Monoclinic Hf2Zr2CN2 from first principles

This crystal was built from Hf4CN2 (I-4m2; itself made from Hf4N3 by substitution) by making a 2 + 2 superlattice of Hf and Zr (110) planes.

How was it computed?
We optimised the atoms and lattice with plane-wave r2SCAN in VASP, keeping the symmetry. For comparison we relaxed it with the machine-learned potential PET-MAD-S 1.6.

Computing times, on virtual CPUs of a shared Intel Xeon server
Method | k-points | One run
r2SCAN (VASP) | 6×6×5 | 3.2 min on 6 CPUs
LAK (VASP) | 6×6×5 | 4.3 min on 6 CPUs
PET-MAD-S 1.6 | n/a | under 1 s on 1 CPU
One run is the wall time to compute the 14-atom cell from scratch, at fixed geometry with those k-points, plus any analysis of its bands, orbitals and charges, which differs between methods.

The formation energy's elemental references include diamond-cubic C. The density of states is a broadened average over interpolated bands, and can be 20% or more from the value at the Fermi level itself.

What does the calculation predict?
Property | r2SCAN | PET-MAD-S 1.6
Formation energy (eV/atom) | −1.467 | −1.506
Volume per atom (Å³) | 13.84 | 13.88
Bulk modulus (GPa) | n/a | 183
Density of states within 0.4 eV of E_F (states/eV per atom) | 0.48 | n/a

It has no band gap in r2SCAN, and the states at the Fermi level are mainly Zr d and Hf d.

What is known of its stability?
At 0 K, PET-MAD-S 1.6 finds no imaginary vibration at the zone centre.

Where are the atoms?
The crystal is monoclinic, P2 (No. 3), with a = 5.643 Å, b = 6.480 Å, c = 5.644 Å, β = 110.1°. Its sites are C 1b (0, 0.745, 1/2), 1c (1/2, 0.255, 0); N 1c (1/2, 0.743, 0), 1b (0, 0.256, 1/2), 1d (1/2, 0.010, 1/2), 1a (0, 0.491, 0); Zr 2e (0.261, 0.000, 0.739), 2e (0.253, 0.751, 0.252); Hf 2e (0.236, 0.500, 0.764), 2e (0.252, 0.250, 0.252).